Crystal record: Al3GaTe10 (P1)

Al3GaTe10 was modelled from Al2Te5 (C2/m) by replacing 25% of the Al by Ga in an ordered pattern.

How was it computed?
The geometry is from HSE06+D3 (VASP, 450 eV cutoff). Values from r2SCAN+D3(BJ) (our DFT code) and the machine-learned potential PET-OMAD-S+D3(BJ) follow a separate relaxation.

Computing times, on virtual CPUs of a shared AMD EPYC server
Method | k-points | One run
HSE06+D3 (VASP) | 2×2×2 | not given
r2SCAN+D3(BJ) (our DFT code) | 4×3×3 | 2 min on 2 CPUs
TASK (GPAW) | 4×3×3 | not given
r2SCAN0 (VASP) | 2×2×2 | not given
PET-OMAD-S+D3(BJ) | n/a | under 1 s on 1 CPU
One run is the wall time to compute the 14-atom cell from scratch, at fixed geometry with those k-points, plus any analysis of its bands, orbitals and charges, which differs between methods. Semilocal runs correct the energies, forces and stresses of HSE06+D3 (VASP) for a coarse k-mesh, and a single run's time leaves them out.

Spin-orbit coupling is left out of the properties listed below, though the crystal holds Te. HSE06+D3 (VASP): In tests on layered crystals, this functional mostly had a layer's own lattice within 1%, but put the layers 2 to 3% too far apart. The HSE06+D3 k-mesh is coarse, which can put its gap about 0.05 eV off.

Where are the atoms?
The crystal is triclinic (P1). Its primitive cell in fractional coordinates:
a, b, c = 7.233, 8.326, 8.293 Å; α, β, γ = 104.42°, 73.31°, 88.4°
Ga 0.1517 0.5975 0.1108
Al 0.1444 0.5977 0.6136
Al 0.8552 0.4005 0.8863
Al 0.8555 0.4019 0.3867
Te 0.9966 0.0028 0.0018
Te 0.0004 0.0008 0.5002
Te 0.7635 0.6032 0.2097
Te 0.7591 0.6032 0.7115
Te 0.2405 0.3936 0.7864
Te 0.2409 0.3947 0.2899
Te 0.7045 0.1237 0.8548
Te 0.706 0.1246 0.3551
Te 0.2902 0.8797 0.1471
Te 0.2916 0.8761 0.6462

What does the calculation predict?
Property | HSE06+D3 | r2SCAN+D3(BJ) | PET-OMAD-S+D3(BJ)
Band gap (eV) | 1.24 | 0.94 | n/a
Formation energy (eV/atom) | n/a | −0.355 | −0.223
Volume per atom (Å³) | 32.90 | 32.39 | 28.50
Bulk modulus (GPa) | n/a | n/a | 30

In HSE06+D3 the gap is indirect; the conduction edge is mainly Te p and Ga s. r2SCAN0 typically makes a semiconductor's gap 0.7 eV too wide. The hybrid r2SCAN0 in the program VASP disagrees on the band gap, giving 2.00 eV.

What is known of its stability?
At 0 K, rVV10 in our DFT code finds no imaginary vibration at the zone centre.